Relaxed structures: NaTaN2

Hydrostatic pressure was applied to NaTaN2. The atoms and the lattice relaxed at each pressure.

NaTaN2 (R-3m), relaxed in SCAN (VASP):
{"group": "R-3m", "cell": {"a": 3.113, "c": 16.821}, "sites": [["N", "6c", 0, 0, 0.2686], ["Na", "3b", 0, 0, 0.5], ["Ta", "3a", 0, 0, 0]]}

NaTaN2 (R-3m), at 2.5 GPa, relaxed in r2SCAN (VASP):
{"group": "R-3m", "cell": {"a": 3.113, "c": 16.708}, "sites": [["N", "6c", 0, 0, 0.268], ["Na", "3b", 0, 0, 0.5], ["Ta", "3a", 0, 0, 0]]}

NaTaN2 (R-3m), at 2.5 GPa, relaxed in PBEsol (VASP):
{"group": "R-3m", "cell": {"a": 3.099, "c": 16.75}, "sites": [["N", "6c", 0, 0, 0.2681], ["Na", "3b", 0, 0, 0.5], ["Ta", "3a", 0, 0, 0]]}

NaTaN2 (R-3m), at 2.5 GPa, relaxed in SCAN (VASP):
{"group": "R-3m", "cell": {"a": 3.101, "c": 16.66}, "sites": [["N", "6c", 0, 0, 0.268], ["Na", "3b", 0, 0, 0.5], ["Ta", "3a", 0, 0, 0]]}

NaTaN2 (R-3m), at 5 GPa, relaxed in r2SCAN (VASP):
{"group": "R-3m", "cell": {"a": 3.102, "c": 16.558}, "sites": [["N", "6c", 0, 0, 0.2674], ["Na", "3b", 0, 0, 0.5], ["Ta", "3a", 0, 0, 0]]}

NaTaN2 (R-3m), at 5 GPa, relaxed in PBEsol (VASP):
{"group": "R-3m", "cell": {"a": 3.088, "c": 16.592}, "sites": [["N", "6c", 0, 0, 0.2674], ["Na", "3b", 0, 0, 0.5], ["Ta", "3a", 0, 0, 0]]}

NaTaN2 (R-3m), at 5 GPa, relaxed in SCAN (VASP):
{"group": "R-3m", "cell": {"a": 3.091, "c": 16.517}, "sites": [["N", "6c", 0, 0, 0.2674], ["Na", "3b", 0, 0, 0.5], ["Ta", "3a", 0, 0, 0]]}

NaTaN2 (R-3m), at 7.5 GPa, relaxed in r2SCAN (VASP):
{"group": "R-3m", "cell": {"a": 3.092, "c": 16.42}, "sites": [["N", "6c", 0, 0, 0.2668], ["Na", "3b", 0, 0, 0.5], ["Ta", "3a", 0, 0, 0]]}

NaTaN2 (R-3m), at 7.5 GPa, relaxed in PBEsol (VASP):
{"group": "R-3m", "cell": {"a": 3.077, "c": 16.447}, "sites": [["N", "6c", 0, 0, 0.2668], ["Na", "3b", 0, 0, 0.5], ["Ta", "3a", 0, 0, 0]]}

NaTaN2 (R-3m), at 7.5 GPa, relaxed in SCAN (VASP):
{"group": "R-3m", "cell": {"a": 3.081, "c": 16.408}, "sites": [["N", "6c", 0, 0, 0.2669], ["Na", "3b", 0, 0, 0.5], ["Ta", "3a", 0, 0, 0]]}

NaTaN2 (R-3m), at 10 GPa, relaxed in r2SCAN (VASP):
{"group": "R-3m", "cell": {"a": 3.082, "c": 16.293}, "sites": [["N", "6c", 0, 0, 0.2662], ["Na", "3b", 0, 0, 0.5], ["Ta", "3a", 0, 0, 0]]}

NaTaN2 (R-3m), at 10 GPa, relaxed in PBEsol (VASP):
{"group": "R-3m", "cell": {"a": 3.068, "c": 16.314}, "sites": [["N", "6c", 0, 0, 0.2662], ["Na", "3b", 0, 0, 0.5], ["Ta", "3a", 0, 0, 0]]}

NaTaN2 (R-3m), at 10 GPa, relaxed in SCAN (VASP):
{"group": "R-3m", "cell": {"a": 3.072, "c": 16.275}, "sites": [["N", "6c", 0, 0, 0.2663], ["Na", "3b", 0, 0, 0.5], ["Ta", "3a", 0, 0, 0]]}
